Relaxed structures: MnZn4Se5

In MnZn4Se5, one Zn atom in 12 (site 1 of 4) was replaced by Al, Ga or In. All runs used one cell of 30 atoms, in which the atoms and the lattice relaxed.

MnZn4Se5 (Cm), spin-polarized, relaxed in r2SCAN:
{"group": "Cm", "cell": {"a": 6.987, "b": 4.034, "c": 16.695, "beta": 98.04}, "sites": [["Mn", "2a", 0.1494, 0.5, 0.9483], ["Se", "2a", 0.0021, 0, 0.0063], ["Se", "2a", 0.0983, 0.5, 0.7949], ["Se", "2a", 0.1991, 0, 0.5971], ["Se", "2a", 0.3, 0.5, 0.4002], ["Se", "2a", 0.4011, 0, 0.2032], ["Zn", "2a", 0.0516, 0, 0.1547], ["Zn", "2a", 0.2485, 0, 0.7453], ["Zn", "2a", 0.3496, 0.5, 0.5485], ["Zn", "2a", 0.4504, 0, 0.3515]]}

MnZn4Se5 (Cm), spin-polarized, relaxed in PBE:
{"group": "Cm", "cell": {"a": 7.06, "b": 4.076, "c": 16.832, "beta": 98.06}, "sites": [["Mn", "2a", 0.3505, 0, 0.0514], ["Se", "2a", 0.0992, 0.5, 0.7978], ["Se", "2a", 0.2, 0, 0.5999], ["Se", "2a", 0.3006, 0.5, 0.402], ["Se", "2a", 0.4011, 0, 0.2033], ["Se", "2a", 0.4986, 0.5, 0.9957], ["Zn", "2a", 0.0498, 0.5, 0.649], ["Zn", "2a", 0.1503, 0, 0.451], ["Zn", "2a", 0.2511, 0.5, 0.2533], ["Zn", "2a", 0.4489, 0.5, 0.8467]]}

Al substituting for Zn (site 1 of 4) in MnZn4Se5 (Cm), 1 in 12, spin-polarized, relaxed in r2SCAN:
30
Lattice="-6.0183 -3.4741 0.0002 -6.0188 3.4749 0.0004 2.0071 -1.1588 -16.5468" pbc="T T T"
Se -1.999 -1.447 -16.493
Se -5.765 -1.02 -16.493
Se 1.774 -1.024 -16.387
Zn -2.011 -1.184 -14.143
Zn -5.998 -1.14 -14.143
Al -4.038 2.331 -14.061
Se -2.038 1.177 -13.251
Se -4.016 -2.352 -13.16
Se -5.989 1.179 -13.16
Zn -4.012 -2.336 -10.682
Zn -6.001 1.168 -10.681
Zn -2.018 1.165 -10.737
Se -8.011 -0.003 -9.919
Se -4.002 -0.01 -9.92
Se -0.019 0.011 -9.914
Zn -8.015 -0.002 -7.434
Zn -4.005 -0.007 -7.434
Zn -0.011 0.007 -7.428
Se -4.013 2.317 -6.68
Se -6.014 -1.155 -6.635
Se -2.006 -1.164 -6.635
Zn -4.009 2.315 -4.203
Zn -6.017 -1.152 -4.145
Zn -2.01 -1.162 -4.146
Se -4.017 -2.333 -3.374
Se -6.007 1.171 -3.374
Se -2.012 1.161 -3.377
Mn -10.025 0.691 -0.86
Mn -5.61 1.387 -0.86
Mn -2.444 1.411 -0.873

Al substituting for Zn (site 1 of 4) in MnZn4Se5 (Cm), 1 in 12, spin-polarized, relaxed in PBE:
30
Lattice="-6.0887 -3.5153 0.0001 -6.0887 3.5153 0.0001 2.0299 -1.1719 -16.696" pbc="T T T"
Se -2.027 -1.412 -16.675
Se -5.879 -1.054 -16.675
Se 1.828 -1.055 -16.568
Zn -6.075 -1.162 -14.282
Zn -2.031 -1.189 -14.282
Al -4.076 2.353 -14.201
Se -2.063 1.191 -13.373
Se -4.06 -2.383 -13.305
Se -6.055 1.193 -13.305
Zn -4.058 -2.366 -10.79
Zn -6.069 1.182 -10.789
Zn -2.043 1.18 -10.828
Se -8.103 -0.001 -10.01
Se -4.051 -0.013 -10.01
Se -0.017 0.01 -10.005
Zn -8.107 -0.001 -7.497
Zn -4.053 -0.009 -7.497
Zn -0.01 0.006 -7.491
Se -6.084 -1.17 -6.681
Se -2.029 -1.177 -6.681
Se -4.058 2.343 -6.727
Zn -6.086 -1.166 -4.167
Zn -2.033 -1.177 -4.167
Zn -4.057 2.342 -4.229
Se -4.064 -2.364 -3.373
Se -6.073 1.186 -3.373
Se -2.038 1.177 -3.382
Mn -10.147 0.781 -0.858
Mn -5.75 1.366 -0.858
Mn -2.401 1.386 -0.88

Ga substituting for Zn (site 1 of 4) in MnZn4Se5 (Cm), 1 in 12, spin-polarized, relaxed in r2SCAN:
30
Lattice="-6.0644 -3.5008 0.0002 -6.0649 3.5016 0.0003 2.0223 -1.1676 -16.6291" pbc="T T T"
Se -6.065 -1.167 -16.529
Se -2.021 -1.167 -16.53
Zn -6.066 -1.166 -14.084
Zn -2.022 -1.166 -14.085
Ga -4.044 2.335 -14.112
Se -4.044 -2.271 -13.206
Se -6.119 1.137 -13.206
Se -1.969 1.137 -13.205
Zn -4.042 -2.322 -10.739
Zn -6.074 1.161 -10.739
Zn -2.011 1.161 -10.738
Se 0.009 -0.005 -9.95
Se -8.094 -0.004 -9.948
Se -4.043 0.009 -9.948
Zn -8.089 -0.002 -7.486
Zn -4.043 0.004 -7.486
Zn 0.003 -0.002 -7.489
Se -6.065 -1.168 -6.697
Se -2.021 -1.166 -6.698
Se -4.044 2.335 -6.688
Zn -6.062 -1.17 -4.24
Zn -2.017 -1.167 -4.24
Zn -4.044 2.335 -4.232
Se -4.037 -2.331 -3.427
Se -6.064 1.161 -3.427
Se -2.023 1.168 -3.429
Mn -4.034 -2.327 -0.9
Mn -6.066 1.156 -0.9
Mn -2.031 1.173 -0.9
Se 0 0 -0.014

Ga substituting for Zn (site 1 of 4) in MnZn4Se5 (Cm), 1 in 12, spin-polarized, relaxed in PBE:
30
Lattice="-6.1235 -3.5345 0.0003 -6.1242 3.5358 0.0007 2.0429 -1.1794 -16.7588" pbc="T T T"
Se -6.123 -1.179 -16.699
Se -2.04 -1.178 -16.699
Zn -6.125 -1.177 -14.236
Zn -2.042 -1.177 -14.236
Ga -4.083 2.358 -14.246
Se -4.083 -2.307 -13.332
Se -6.167 1.155 -13.332
Se -2.001 1.155 -13.331
Zn -4.081 -2.349 -10.832
Zn -6.13 1.174 -10.831
Zn -2.033 1.174 -10.83
Se -8.17 -0.003 -10.029
Se -4.082 0.007 -10.03
Se 0.007 -0.004 -10.03
Zn -8.167 -0.001 -7.536
Zn -4.082 0.003 -7.536
Zn 0.002 -0.001 -7.537
Se -6.124 -1.178 -6.733
Se -2.041 -1.178 -6.733
Se -4.083 2.357 -6.727
Zn -6.121 -1.178 -4.244
Zn -2.039 -1.18 -4.244
Zn -4.08 2.356 -4.239
Se -4.079 -2.357 -3.418
Se -6.122 1.177 -3.418
Se -2.039 1.177 -3.419
Mn -4.083 -2.355 -0.898
Mn -6.125 1.179 -0.897
Mn -2.04 1.178 -0.897
Se 0.002 -0.001 -0.011

In substituting for Zn (site 1 of 4) in MnZn4Se5 (Cm), 1 in 12, spin-polarized, relaxed in r2SCAN:
30
Lattice="-6.0897 -3.5162 0.0006 -6.0895 3.5158 0.0012 2.0323 -1.1733 -16.7388" pbc="T T T"
Se -6.086 -1.175 -16.617
Se -2.025 -1.174 -16.618
In -4.064 2.346 -14.28
Zn -6.091 -1.173 -14.153
Zn -2.03 -1.171 -14.153
Se -4.06 -2.174 -13.227
Se -6.237 1.087 -13.226
Se -1.888 1.09 -13.229
Zn -4.058 -2.317 -10.763
Zn -6.112 1.156 -10.762
Zn -2.007 1.159 -10.763
Se -8.137 -0.012 -9.979
Se -4.059 0.021 -9.98
Se 0.02 -0.011 -9.989
Zn -8.125 -0.005 -7.515
Zn -4.059 0.007 -7.516
Zn 0.007 -0.004 -7.529
Se -6.089 -1.177 -6.743
Se -2.026 -1.17 -6.743
Se -4.063 2.346 -6.723
Zn -6.086 -1.183 -4.284
Zn -2.019 -1.17 -4.285
Zn -4.065 2.347 -4.268
Se -4.041 -2.335 -3.477
Se -6.088 1.151 -3.476
Se -2.04 1.178 -3.477
Mn -3.999 -2.31 -0.944
Mn -6.088 1.102 -0.944
Mn -2.084 1.203 -0.943
Se 0.005 -0.003 -0.269

In substituting for Zn (site 1 of 4) in MnZn4Se5 (Cm), 1 in 12, spin-polarized, relaxed in PBE:
30
Lattice="-6.1511 -3.551 0.0006 -6.1515 3.5516 0.0013 2.0531 -1.1854 -16.8571" pbc="T T T"
Se -6.148 -1.187 -16.782
Se -2.046 -1.185 -16.782
In -4.105 2.37 -14.385
Zn -6.153 -1.184 -14.303
Zn -2.051 -1.182 -14.303
Se -4.101 -2.207 -13.349
Se -6.291 1.104 -13.348
Se -1.917 1.107 -13.35
Zn -4.098 -2.343 -10.851
Zn -2.028 1.171 -10.85
Zn -6.171 1.17 -10.85
Se -8.217 -0.01 -10.057
Se -4.1 0.019 -10.058
Se 0.018 -0.011 -10.064
Zn -8.207 -0.004 -7.562
Zn -4.1 0.006 -7.562
Zn 0.006 -0.003 -7.571
Se -6.151 -1.186 -6.775
Se -2.048 -1.183 -6.775
Se -4.103 2.369 -6.758
Zn -6.148 -1.19 -4.284
Zn -2.043 -1.184 -4.285
Zn -4.102 2.368 -4.271
Se -4.087 -2.361 -3.464
Se -6.15 1.169 -3.463
Se -2.055 1.187 -3.464
Mn -4.057 -2.342 -0.939
Mn -6.151 1.133 -0.939
Mn -2.089 1.206 -0.938
Se 0.005 -0.003 -0.238
